Computed properties of PbHgSeTe (P4mm)

PbHgSeTe was built from PbSnSeTe (P4mm; itself made from PbSnTe2 by substitution) by replacing Sn by Hg.

How was it computed?
VASP relaxed the cell in r2SCAN, with PBE PAW potentials (Se, Te, Hg, Pb_d), a 450 eV cutoff, Gaussian smearing of 0.1 eV. A copy was also relaxed with PBEsol (VASP) and the machine-learned potential PET-OMat-S.

Computing times, on virtual CPUs of a shared AMD EPYC server
Method | k-points | One run
r2SCAN (VASP) | 8×8×3 | not given
r2SCAN (GPAW) | 8×8×3 | 3.5 min on 8 CPUs
PBEsol (VASP) | 8×8×3 | not given
rSCAN (VASP) | 8×8×3 | not given
TASK (VASP) | 8×8×3 | not given
HSE06 (VASP) | 5×5×2 | not given
PET-OMat-S | n/a | under 1 s on 1 CPU
One run is the wall time to compute the 8-atom cell from scratch, at fixed geometry with those k-points, plus any analysis of its bands, orbitals and charges, which differs between methods.

A machine-learned potential finds that this structure, once disturbed, distorts and gains at least 51 meV per atom. The density of states is a broadened average over interpolated bands, and can be 20% or more from the value at the Fermi level itself.

Where are the atoms?
data_PbHgSeTe
_symmetry_space_group_name_H-M 'P4mm'
_symmetry_Int_Tables_number 99
_cell_length_a 4.384
_cell_length_b 4.384
_cell_length_c 12.316
_cell_angle_alpha 90
_cell_angle_beta 90
_cell_angle_gamma 90
loop_
_atom_site_label
_atom_site_fract_x
_atom_site_fract_y
_atom_site_fract_z
Se1 0 0 0.7518
Se2 0.5 0.5 0.9801
Hg1 0.5 0.5 0.7575
Hg2 0.5 0.5 0.2402
Te1 0 0 0.2501
Te2 0.5 0.5 0.5207
Pb1 0 0 0.9839
Pb2 0 0 0.5157

What is known of its stability?
At 0 K, PBEsol finds a vibration that is very soft or unstable.

What does the calculation predict?
Formation energy (eV/atom): r2SCAN gives −0.292, PBEsol gives −0.218, PET-OMat-S gives −0.218
Volume per atom (Å³): r2SCAN gives 29.59, PBEsol gives 28.25, PET-OMat-S gives 30.63
Density of states at E_F (states/eV per atom): r2SCAN gives 0.42, PBEsol gives 0.40

It has no band gap in r2SCAN, and the states at the Fermi level are mainly Te p and Se p. With 11×11×4 k-points in place of 8×8×3, r2SCAN gives a density of states at E_F of 0.37 states/eV per atom.